IrPdNi6Si8 (Pm)

IrPdNi6Si8 was built from IrPtNi6Si8 (Pm; itself made from NiSi by substitution) by replacing Pt by Pd.

PBEsol: plane-wave DFT (VASP), gave the structure
MACE-MPA-0: machine-learned potential, relaxed for itself

Computing times, on virtual CPUs of a shared server
Method | k-points | One run
PBEsol (VASP) | 6×9×3 | 2.6 min on 4 CPUs
LAK (VASP) | 6×9×3 | 8.4 min on 8 CPUs
MACE-MPA-0 | n/a | under 1 s on 1 CPU
One run is the wall time to compute the 16-atom cell from scratch, at fixed geometry with those k-points, plus any analysis of its bands, orbitals and charges, which differs between methods.

The density of states is a broadened average over interpolated bands, and can be 20% or more from the value at the Fermi level itself. The properties listed below are for a state with no moment on Ni.

Property | PBEsol | MACE-MPA-0
Formation energy (eV/atom) | −0.604 | −0.525
Volume per atom (Å³) | 12.51 | 12.75
Bulk modulus (GPa) | n/a | 162
Density of states within 0.4 eV of E_F (states/eV per atom) | 0.28 | n/a

It has no band gap in PBEsol. The tight-binding model GFN1-xTB disagrees on the volume per atom, giving 14.33 Å³.

At 0 K, MACE-MPA-0 finds no imaginary vibration in a supercell of 64 atoms.

The crystal is monoclinic (Pm). Its primitive cell in fractional coordinates:
a, b, c = 5.209, 3.367, 11.412 Å; α, β, γ = 90°, 89.85°, 90°
Si 0.8083 0.5 0.2842
Si 0.1859 0 0.2022
Si 0.3386 0.5 0.4627
Si 0.6812 0 0.045
Si 0.8271 0.5 0.7887
Si 0.177 0 0.7051
Si 0.3137 0.5 0.9647
Si 0.675 0 0.5463
Ni 0.5067 0 0.3416
Ni 0.487 0.5 0.1549
Ni 0.9877 0.5 0.0957
Ni 0.4948 0.5 0.6526
Ni 0.0067 0 0.9069
Ni 0.9958 0.5 0.5976
Ir 0.5066 0 0.8449
Pd 0.008 0 0.4067